Relaxed structures: GaAlPSb

Films of GaAlPSb with (11-20) faces were cut to different thicknesses. Each has the bulk's composition, and bare surfaces. Indices refer to the conventional cell of the ordered crystal (R3m). The in-plane lattice was held at the bulk's, and all atoms relaxed.

The (11-20) surface of GaAlPSb (R3m), 4.1 Å film, relaxed in PBE (VASP):
8
Lattice="7.2019 0.0002 0 -2.372 6.7542 0 0 0 15.0665" pbc="T T F"
Sb -0.993 5.778 6.027
P 3.807 2.393 6.515
Al 3.473 0.187 7.265
Ga 5.766 3.462 7.277
Ga 6.952 0.085 7.789
Al 2.287 3.564 7.801
P 2.621 5.77 8.552
Sb 0.193 2.401 9.04

The (11-20) surface of GaAlPSb (R3m), 6.2 Å film, relaxed in PBE (VASP):
12
Lattice="7.2019 0.0002 0 -2.372 6.7542 0 0 0 17.133" pbc="T T F"
Sb -1.216 5.989 6.086
P 3.622 2.49 6.465
Ga 5.735 3.457 6.807
Al 3.519 0.19 7.001
Sb 0.208 2.413 8.567
Al 2.761 3.284 8.567
P 2.574 5.771 8.567
Ga -2.277 6.496 8.567
Al 3.519 0.19 10.132
Ga 5.735 3.457 10.326
P 3.622 2.49 10.668
Sb -1.216 5.989 11.047

The (11-20) surface of GaAlPSb (R3m), 8.3 Å film, relaxed in PBE (VASP):
16
Lattice="7.2019 0.0002 0 -2.372 6.7542 0 0 0 19.1996" pbc="T T F"
Sb -1.189 5.97 5.945
P 3.611 2.5 6.561
Ga 5.705 3.528 6.924
Al 3.423 0.202 7.121
Ga 4.819 6.579 8.292
Al 2.69 3.351 8.574
P 2.539 5.816 8.589
Sb 0.136 2.449 8.68
Sb -1.05 5.826 10.52
P 3.725 2.439 10.61
Al 1.504 6.729 10.625
Ga 6.005 3.202 10.907
Al 2.237 3.579 12.079
Ga 6.891 0.151 12.276
P 2.425 5.877 12.638
Sb -0.003 2.593 13.255
